Relaxed structures: Sr2CuO3

A uniaxial stress strained Sr2CuO3 along [001]. Positive strain is tensile. The atoms and the rest of the lattice relaxed, so that the only stress is the imposed one.

Sr2CuO3 (Immm), relaxed in rev-vdW-DF2 (VASP):
{"group": "Immm", "cell": {"a": 3.508, "b": 3.945, "c": 12.63}, "sites": [["Cu", "2a", 0, 0, 0], ["O", "2d", 0, 0.5, 0], ["O", "4i", 0, 0, 0.155], ["Sr", "4i", 0, 0, 0.3531]]}

Sr2CuO3 (Immm), relaxed in MS1 (VASP):
{"group": "Immm", "cell": {"a": 3.547, "b": 3.963, "c": 12.641}, "sites": [["Cu", "2a", 0, 0, 0], ["O", "2d", 0, 0.5, 0], ["O", "4i", 0, 0, 0.154], ["Sr", "4i", 0, 0, 0.3536]]}

Sr2CuO3 (Immm), -2% uniaxial strain along [001], relaxed in r2SCAN (our DFT code):
{"group": "Immm", "cell": {"a": 3.528, "b": 3.958, "c": 12.335}, "sites": [["Cu", "2a", 0, 0, 0], ["O", "2d", 0, 0.5, 0], ["O", "4i", 0, 0, 0.1548], ["Sr", "4i", 0, 0, 0.3532]]}

Sr2CuO3 (Immm), -2% uniaxial strain along [001], relaxed in PBEsol (our DFT code):
{"group": "Immm", "cell": {"a": 3.506, "b": 3.94, "c": 12.226}, "sites": [["Cu", "2a", 0, 0, 0], ["O", "2d", 0, 0.5, 0], ["O", "4i", 0, 0, 0.1553], ["Sr", "4i", 0, 0, 0.3532]]}

Sr2CuO3 (Immm), -2% uniaxial strain along [001], relaxed in r2SCAN+rVV10 (our DFT code):
{"group": "Immm", "cell": {"a": 3.507, "b": 3.942, "c": 12.302}, "sites": [["Cu", "2a", 0, 0, 0], ["O", "2d", 0, 0.5, 0], ["O", "4i", 0, 0, 0.155], ["Sr", "4i", 0, 0, 0.3531]]}

Sr2CuO3 (Immm), -2% uniaxial strain along [001], relaxed in HISS (our DFT code):
{"group": "Immm", "cell": {"a": 3.501, "b": 3.954, "c": 12.317}, "sites": [["Cu", "2a", 0, 0, 0], ["O", "2d", 0, 0.5, 0], ["O", "4i", 0, 0, 0.1543], ["Sr", "4i", 0, 0, 0.3528]]}

Sr2CuO3 (Immm), -2% uniaxial strain along [001], relaxed in HSE06 (our DFT code):
{"group": "Immm", "cell": {"a": 3.519, "b": 3.973, "c": 12.345}, "sites": [["Cu", "2a", 0, 0, 0], ["O", "2d", 0, 0.5, 0], ["O", "4i", 0, 0, 0.1547], ["Sr", "4i", 0, 0, 0.353]]}

Sr2CuO3 (Immm), -1% uniaxial strain along [001], relaxed in r2SCAN (our DFT code):
{"group": "Immm", "cell": {"a": 3.519, "b": 3.943, "c": 12.461}, "sites": [["Cu", "2a", 0, 0, 0], ["O", "2d", 0, 0.5, 0], ["O", "4i", 0, 0, 0.1544], ["Sr", "4i", 0, 0, 0.3532]]}

Sr2CuO3 (Immm), -1% uniaxial strain along [001], relaxed in PBEsol (our DFT code):
{"group": "Immm", "cell": {"a": 3.496, "b": 3.926, "c": 12.351}, "sites": [["Cu", "2a", 0, 0, 0], ["O", "2d", 0, 0.5, 0], ["O", "4i", 0, 0, 0.1549], ["Sr", "4i", 0, 0, 0.3532]]}

Sr2CuO3 (Immm), -1% uniaxial strain along [001], relaxed in r2SCAN+rVV10 (our DFT code):
{"group": "Immm", "cell": {"a": 3.498, "b": 3.928, "c": 12.427}, "sites": [["Cu", "2a", 0, 0, 0], ["O", "2d", 0, 0.5, 0], ["O", "4i", 0, 0, 0.1546], ["Sr", "4i", 0, 0, 0.3531]]}

Sr2CuO3 (Immm), -1% uniaxial strain along [001], relaxed in HISS (our DFT code):
{"group": "Immm", "cell": {"a": 3.492, "b": 3.938, "c": 12.443}, "sites": [["Cu", "2a", 0, 0, 0], ["O", "2d", 0, 0.5, 0], ["O", "4i", 0, 0, 0.154], ["Sr", "4i", 0, 0, 0.3528]]}

Sr2CuO3 (Immm), -1% uniaxial strain along [001], relaxed in HSE06 (our DFT code):
{"group": "Immm", "cell": {"a": 3.51, "b": 3.956, "c": 12.471}, "sites": [["Cu", "2a", 0, 0, 0], ["O", "2d", 0, 0.5, 0], ["O", "4i", 0, 0, 0.1544], ["Sr", "4i", 0, 0, 0.353]]}

Sr2CuO3 (Immm), +1% uniaxial strain along [001], relaxed in r2SCAN (our DFT code):
{"group": "Immm", "cell": {"a": 3.503, "b": 3.915, "c": 12.712}, "sites": [["Cu", "2a", 0, 0, 0], ["O", "2d", 0, 0.5, 0], ["O", "4i", 0, 0, 0.1537], ["Sr", "4i", 0, 0, 0.3533]]}

Sr2CuO3 (Immm), +1% uniaxial strain along [001], relaxed in PBEsol (our DFT code):
{"group": "Immm", "cell": {"a": 3.479, "b": 3.898, "c": 12.6}, "sites": [["Cu", "2a", 0, 0, 0], ["O", "2d", 0, 0.5, 0], ["O", "4i", 0, 0, 0.1541], ["Sr", "4i", 0, 0, 0.3533]]}

Sr2CuO3 (Immm), +1% uniaxial strain along [001], relaxed in r2SCAN+rVV10 (our DFT code):
{"group": "Immm", "cell": {"a": 3.482, "b": 3.901, "c": 12.678}, "sites": [["Cu", "2a", 0, 0, 0], ["O", "2d", 0, 0.5, 0], ["O", "4i", 0, 0, 0.1539], ["Sr", "4i", 0, 0, 0.3532]]}

Sr2CuO3 (Immm), +1% uniaxial strain along [001], relaxed in HISS (our DFT code):
{"group": "Immm", "cell": {"a": 3.478, "b": 3.907, "c": 12.694}, "sites": [["Cu", "2a", 0, 0, 0], ["O", "2d", 0, 0.5, 0], ["O", "4i", 0, 0, 0.1532], ["Sr", "4i", 0, 0, 0.3529]]}

Sr2CuO3 (Immm), +1% uniaxial strain along [001], relaxed in HSE06 (our DFT code):
{"group": "Immm", "cell": {"a": 3.495, "b": 3.924, "c": 12.723}, "sites": [["Cu", "2a", 0, 0, 0], ["O", "2d", 0, 0.5, 0], ["O", "4i", 0, 0, 0.1536], ["Sr", "4i", 0, 0, 0.3532]]}

Sr2CuO3 (Immm), +2% uniaxial strain along [001], relaxed in r2SCAN (our DFT code):
{"group": "Immm", "cell": {"a": 3.496, "b": 3.902, "c": 12.838}, "sites": [["Cu", "2a", 0, 0, 0], ["O", "2d", 0, 0.5, 0], ["O", "4i", 0, 0, 0.1533], ["Sr", "4i", 0, 0, 0.3535]]}

Sr2CuO3 (Immm), +2% uniaxial strain along [001], relaxed in PBEsol (our DFT code):
{"group": "Immm", "cell": {"a": 3.472, "b": 3.885, "c": 12.725}, "sites": [["Cu", "2a", 0, 0, 0], ["O", "2d", 0, 0.5, 0], ["O", "4i", 0, 0, 0.1537], ["Sr", "4i", 0, 0, 0.3534]]}

Sr2CuO3 (Immm), +2% uniaxial strain along [001], relaxed in rev-vdW-DF2 (VASP):
{"group": "Immm", "cell": {"a": 3.494, "b": 3.918, "c": 12.883}, "sites": [["Cu", "2a", 0, 0, 0], ["O", "2d", 0, 0.5, 0], ["O", "4i", 0, 0, 0.1543], ["Sr", "4i", 0, 0, 0.3533]]}

Sr2CuO3 (Immm), +2% uniaxial strain along [001], relaxed in r2SCAN+rVV10 (our DFT code):
{"group": "Immm", "cell": {"a": 3.475, "b": 3.888, "c": 12.804}, "sites": [["Cu", "2a", 0, 0, 0], ["O", "2d", 0, 0.5, 0], ["O", "4i", 0, 0, 0.1535], ["Sr", "4i", 0, 0, 0.3533]]}

Sr2CuO3 (Immm), +2% uniaxial strain along [001], relaxed in MS1 (VASP):
{"group": "Immm", "cell": {"a": 3.532, "b": 3.936, "c": 12.893}, "sites": [["Cu", "2a", 0, 0, 0], ["O", "2d", 0, 0.5, 0], ["O", "4i", 0, 0, 0.153], ["Sr", "4i", 0, 0, 0.354]]}

Sr2CuO3 (Immm), +2% uniaxial strain along [001], relaxed in HISS (our DFT code):
{"group": "Immm", "cell": {"a": 3.471, "b": 3.892, "c": 12.82}, "sites": [["Cu", "2a", 0, 0, 0], ["O", "2d", 0, 0.5, 0], ["O", "4i", 0, 0, 0.1528], ["Sr", "4i", 0, 0, 0.3531]]}

Sr2CuO3 (Immm), +2% uniaxial strain along [001], relaxed in HSE06 (our DFT code):
{"group": "Immm", "cell": {"a": 3.489, "b": 3.909, "c": 12.849}, "sites": [["Cu", "2a", 0, 0, 0], ["O", "2d", 0, 0.5, 0], ["O", "4i", 0, 0, 0.1533], ["Sr", "4i", 0, 0, 0.3534]]}

Sr2CuO3 (Immm), +2% uniaxial strain along [001], other dimensions held, relaxed in r2SCAN (our DFT code):
{"group": "Immm", "cell": {"a": 3.51, "b": 3.929, "c": 12.838}, "sites": [["Cu", "2a", 0, 0, 0], ["O", "2d", 0, 0.5, 0], ["O", "4i", 0, 0, 0.153], ["Sr", "4i", 0, 0, 0.3536]]}

Sr2CuO3 (Immm), +2% uniaxial strain along [001], other dimensions held, relaxed in PBEsol (our DFT code):
{"group": "Immm", "cell": {"a": 3.487, "b": 3.912, "c": 12.725}, "sites": [["Cu", "2a", 0, 0, 0], ["O", "2d", 0, 0.5, 0], ["O", "4i", 0, 0, 0.1534], ["Sr", "4i", 0, 0, 0.3536]]}

Sr2CuO3 (Immm), +2% uniaxial strain along [001], other dimensions held, relaxed in r2SCAN+rVV10 (our DFT code):
{"group": "Immm", "cell": {"a": 3.489, "b": 3.915, "c": 12.804}, "sites": [["Cu", "2a", 0, 0, 0], ["O", "2d", 0, 0.5, 0], ["O", "4i", 0, 0, 0.1533], ["Sr", "4i", 0, 0, 0.3534]]}

Sr2CuO3 (Immm), +2% uniaxial strain along [001], other dimensions held, relaxed in HISS (our DFT code):
{"group": "Immm", "cell": {"a": 3.485, "b": 3.922, "c": 12.82}, "sites": [["Cu", "2a", 0, 0, 0], ["O", "2d", 0, 0.5, 0], ["O", "4i", 0, 0, 0.1525], ["Sr", "4i", 0, 0, 0.3532]]}

Sr2CuO3 (Immm), +2% uniaxial strain along [001], other dimensions held, relaxed in HSE06 (our DFT code):
{"group": "Immm", "cell": {"a": 3.502, "b": 3.94, "c": 12.849}, "sites": [["Cu", "2a", 0, 0, 0], ["O", "2d", 0, 0.5, 0], ["O", "4i", 0, 0, 0.153], ["Sr", "4i", 0, 0, 0.3535]]}
